Relaxed structures: PdSi

Films of PdSi with (010) faces were cut to different thicknesses. Each has the bulk's composition, and bare surfaces. The in-plane lattice was held at the bulk's, and all atoms relaxed.

The (010) surface of PdSi (Pnma), 3.5 Å film, relaxed in PBEsol (VASP):
8
Lattice="6.0771 0 0 0 5.5444 0 0 0 14.7261" pbc="T T F"
Si 5.782 1.766 6.635
Si 3.334 4.538 6.635
Pd 1.851 2.718 6.723
Pd 1.188 5.49 6.723
Pd 4.889 0.054 8.003
Pd 4.226 2.826 8.003
Si 2.744 1.007 8.091
Si 0.295 3.779 8.091

The (010) surface of PdSi (Pnma), 5.2 Å film, relaxed in PBEsol (VASP):
12
Lattice="6.0771 0 0 0 5.5444 0 0 0 16.4522" pbc="T T F"
Si 5.757 1.804 6.646
Si 3.359 4.576 6.646
Pd 1.88 2.711 6.662
Pd 1.158 5.483 6.662
Pd 4.9 0.032 8.226
Si 2.597 1.02 8.226
Pd 4.216 2.805 8.226
Si 0.441 3.792 8.226
Si 5.757 1.804 9.806
Pd 1.88 2.711 9.79
Si 3.359 4.576 9.806
Pd 1.158 5.483 9.79

The (010) surface of PdSi (Pnma), 6.9 Å film, relaxed in PBEsol (VASP):
16
Lattice="6.0771 0 0 0 5.5444 0 0 0 18.1783" pbc="T T F"
Si 5.724 1.8 6.62
Si 3.391 4.572 6.62
Pd 1.878 2.722 6.683
Pd 1.161 5.494 6.683
Si 2.612 1.006 8.197
Si 0.427 3.778 8.197
Pd 4.9 0.032 8.257
Pd 4.216 2.804 8.257
Pd 1.861 2.741 9.921
Pd 1.177 5.513 9.921
Si 5.65 1.766 9.981
Si 3.465 4.538 9.981
Pd 4.916 0.05 11.496
Pd 4.199 2.822 11.496
Si 2.686 0.973 11.558
Si 0.353 3.745 11.558
